VPtNi (Pmmm)

The starting structure is that of VNi2 (Immm), with 1/2 of the Ni replaced by Pt in one ordered arrangement.

Structure relaxed by PBEsol in a DFT program. Relaxed separately: the machine-learned potential MACE-MPA-0.

Computing times, on virtual CPUs of a shared Intel Xeon (Granite Rapids) server
Method | k-points | One run
PBEsol | 15×11×5 | 2.2 min on 1 CPU
r2SCAN | 15×11×5 | 1.8 min on 1 CPU
MACE-MPA-0 | n/a | under 1 s on 1 CPU
One run is the wall time to compute the 6-atom cell from scratch, at fixed geometry with those k-points, plus any analysis of its bands, orbitals and charges, which differs between methods.

The density of states is a broadened average over interpolated bands, and can be 20% or more from the value at the Fermi level itself. The properties listed below are for a state with no moment on Ni.

data_VPtNi
_symmetry_space_group_name_H-M 'Pmmm'
_symmetry_Int_Tables_number 47
_cell_length_a 2.656
_cell_length_b 3.591
_cell_length_c 7.968
_cell_angle_alpha 90
_cell_angle_beta 90
_cell_angle_gamma 90
loop_
_atom_site_label
_atom_site_fract_x
_atom_site_fract_y
_atom_site_fract_z
V1 0 0 0
V2 0.5 0.5 0.5
Ni1 0 0 0.3472
Pt1 0.5 0.5 0.1746

Property | PBEsol | MACE-MPA-0
Formation energy (eV/atom) | −0.445 | −0.389
Volume per atom (Å³) | 12.67 | 13.18
Bulk modulus (GPa) | 259 | 236
Density of states at E_F (states/eV per atom) | 0.80 | n/a
Shear modulus (GPa) | 116 | 99
Highest phonon at Γ (cm⁻¹) | 284 | 241

It has no band gap in PBEsol, and the states at the Fermi level are mainly V d and Ni d.

At 0 K, PBEsol finds no imaginary vibration at the zone centre.